GaInCr2O8 (P-3m1)

GaInCr2O8 was derived from ScInW2O8 (P-3m1) by replacing W by Cr, then replacing Sc by Ga.

How was it computed?
The geometry is from PBEsol (VASP, 520 eV cutoff) under symmetry constraints. Single-point runs followed with the hybrid HSE06 (VASP) and LDA+U (GPAW; U = 3.7 eV on Cr 3d).

Computing times, on virtual CPUs of a shared Intel Xeon server
Method | k-points | One run
PBEsol (VASP) | 5×5×4 | not given
LDA+U (GPAW) | 5×5×4 | 3.3 min on 2 CPUs
r2SCAN (VASP) | 5×5×4 | not given
MS-PBEl (VASP) | 5×5×4 | not given
DSH (VASP) | 3×3×2 | not given
HSE06 (VASP) | 3×3×3 | not given
One run is the wall time to compute the 12-atom cell from scratch, at fixed geometry with those k-points, plus any analysis of its bands, orbitals and charges, which differs between methods. One run of DSH (VASP) leaves out the run for its permittivity. Semilocal runs correct the energies, forces and stresses of HSE06 (VASP) for a coarse k-mesh, and a single run's time leaves them out.

A machine-learned potential finds that this structure, once disturbed, distorts and gains at least 16 meV per atom. The properties listed below are for a state with no moment on Cr. The HSE06 k-mesh is coarse, which can put its gap about 0.05 eV off.

What does the calculation predict?
Method | Band gap (eV) | Formation energy (eV/atom) | Volume per atom (Å³) | Harmonic-mean hole mass (m_e)
PBEsol | 1.57 | −1.698 | 14.70 | 1.53
HSE06 | 2.14 | n/a | n/a | 1.58
LDA+U | 1.74 | n/a | n/a | n/a

In PBEsol the gap is nearly direct; the valence edge is mainly In s and O p; the conduction edge is mainly Cr d and O p. MS-PBEl in the program VASP disagrees on the volume per atom, giving 15.96 Å³. The machine-learned potential SevenNet-l3i5 disagrees on the volume per atom, giving 15.76 Å³.

What is known of its stability?
At 0 K, PBEsol finds it unstable, with imaginary vibration at the zone centre (down to 37i cm⁻¹).

Where are the atoms?
data_GaInCr2O8
_symmetry_space_group_name_H-M 'P-3m1'
_symmetry_Int_Tables_number 164
_cell_length_a 5.414
_cell_length_b 5.414
_cell_length_c 6.949
_cell_angle_alpha 90
_cell_angle_beta 90
_cell_angle_gamma 120
loop_
_atom_site_label
_atom_site_fract_x
_atom_site_fract_y
_atom_site_fract_z
O1 0.3333 0.6667 0.4748
O2 0.1642 0.3284 0.172
Ga1 0 0 0
In1 0 0 0.5
Cr1 0.3333 0.6667 0.2431